Relaxed structures: Ni

In pure Ni, one Ni atom in 36 was replaced by Fe or Au. All runs used one cell of 36 atoms, in which the atoms and the lattice relaxed.

Fe substituting for Ni in Ni (P63/mmc), 1 in 36, spin-polarized, relaxed in r2SCAN:
{"group": "P-6m2", "cell": {"a": 7.342, "c": 8.135}, "sites": [["Fe", "1a", 0, 0, 0], ["Ni", "1b", 0, 0, 0.5], ["Ni", "1c", "1/3", "2/3", 0], ["Ni", "1d", "1/3", "2/3", 0.5], ["Ni", "1e", "2/3", "1/3", 0], ["Ni", "1f", "2/3", "1/3", 0.5], ["Ni", "6l", 0.3325, 0.0001, 0], ["Ni", "6m", 0.3336, 0.0001, 0.5], ["Ni", "6n", 0.1112, 0.5556, 0.2498], ["Ni", "6n", 0.112, 0.224, 0.2496], ["Ni", "6n", 0.4453, 0.2226, 0.2502]]}

Fe substituting for Ni in Ni (P63/mmc), 1 in 36, spin-polarized, relaxed in PBEsol:
{"group": "P-6m2", "cell": {"a": 7.347, "c": 8.036}, "sites": [["Fe", "1a", 0, 0, 0], ["Ni", "1b", 0, 0, 0.5], ["Ni", "1c", "1/3", "2/3", 0], ["Ni", "1d", "1/3", "2/3", 0.5], ["Ni", "1e", "2/3", "1/3", 0], ["Ni", "1f", "2/3", "1/3", 0.5], ["Ni", "6l", 0.3326, 0.0003, 0], ["Ni", "6m", 0.3337, 0.0001, 0.5], ["Ni", "6n", 0.1111, 0.5555, 0.2499], ["Ni", "6n", 0.1115, 0.2231, 0.2496], ["Ni", "6n", 0.4445, 0.2223, 0.25]]}

Fe substituting for Ni in Ni (P63/mmc), 1 in 36, spin-polarized, relaxed in r2SCAN+rVV10:
{"group": "P-6m2", "cell": {"a": 7.318, "c": 8.101}, "sites": [["Fe", "1a", 0, 0, 0], ["Ni", "1b", 0, 0, 0.5], ["Ni", "1c", "1/3", "2/3", 0], ["Ni", "1d", "1/3", "2/3", 0.5], ["Ni", "1e", "2/3", "1/3", 0], ["Ni", "1f", "2/3", "1/3", 0.5], ["Ni", "6l", 0.3326, 0.0001, 0], ["Ni", "6m", 0.3336, 0.0001, 0.5], ["Ni", "6n", 0.1112, 0.5556, 0.2498], ["Ni", "6n", 0.112, 0.224, 0.2497], ["Ni", "6n", 0.4452, 0.2226, 0.2502]]}

Au substituting for Ni in Ni (P63/mmc), 1 in 36, spin-polarized, relaxed in r2SCAN:
{"group": "P-6m2", "cell": {"a": 7.373, "c": 8.218}, "sites": [["Au", "1a", 0, 0, 0], ["Ni", "1b", 0, 0, 0.5], ["Ni", "1c", "1/3", "2/3", 0], ["Ni", "1d", "1/3", "2/3", 0.5], ["Ni", "1e", "2/3", "1/3", 0], ["Ni", "1f", "2/3", "1/3", 0.5], ["Ni", "6l", 0.3424, 0.0003, 0], ["Ni", "6m", 0.3345, 0.0008, 0.5], ["Ni", "6n", 0.1112, 0.5556, 0.2509], ["Ni", "6n", 0.1139, 0.2278, 0.2577], ["Ni", "6n", 0.4441, 0.222, 0.2502]]}

Au substituting for Ni in Ni (P63/mmc), 1 in 36, spin-polarized, relaxed in PBEsol:
{"group": "P-6m2", "cell": {"a": 7.384, "c": 8.095}, "sites": [["Au", "1a", 0, 0, 0], ["Ni", "1b", 0, 0, 0.5], ["Ni", "1c", "1/3", "2/3", 0], ["Ni", "1d", "1/3", "2/3", 0.5], ["Ni", "1e", "2/3", "1/3", 0], ["Ni", "1f", "2/3", "1/3", 0.5], ["Ni", "6l", 0.0002, 0.3409, 0], ["Ni", "6m", 0.3353, 0.0014, 0.5], ["Ni", "6n", 0.1116, 0.5558, 0.2511], ["Ni", "6n", 0.1139, 0.2279, 0.2576], ["Ni", "6n", 0.4447, 0.2224, 0.25]]}

Au substituting for Ni in Ni (P63/mmc), 1 in 36, spin-polarized, relaxed in r2SCAN+rVV10:
{"group": "P-6m2", "cell": {"a": 7.348, "c": 8.183}, "sites": [["Au", "1a", 0, 0, 0], ["Ni", "1b", 0, 0, 0.5], ["Ni", "1c", "1/3", "2/3", 0], ["Ni", "1d", "1/3", "2/3", 0.5], ["Ni", "1e", "2/3", "1/3", 0], ["Ni", "1f", "2/3", "1/3", 0.5], ["Ni", "6l", 0.3422, 0.0003, 0], ["Ni", "6m", 0.3345, 0.0009, 0.5], ["Ni", "6n", 0.1112, 0.5556, 0.2509], ["Ni", "6n", 0.1139, 0.2278, 0.2577], ["Ni", "6n", 0.4441, 0.222, 0.2502]]}
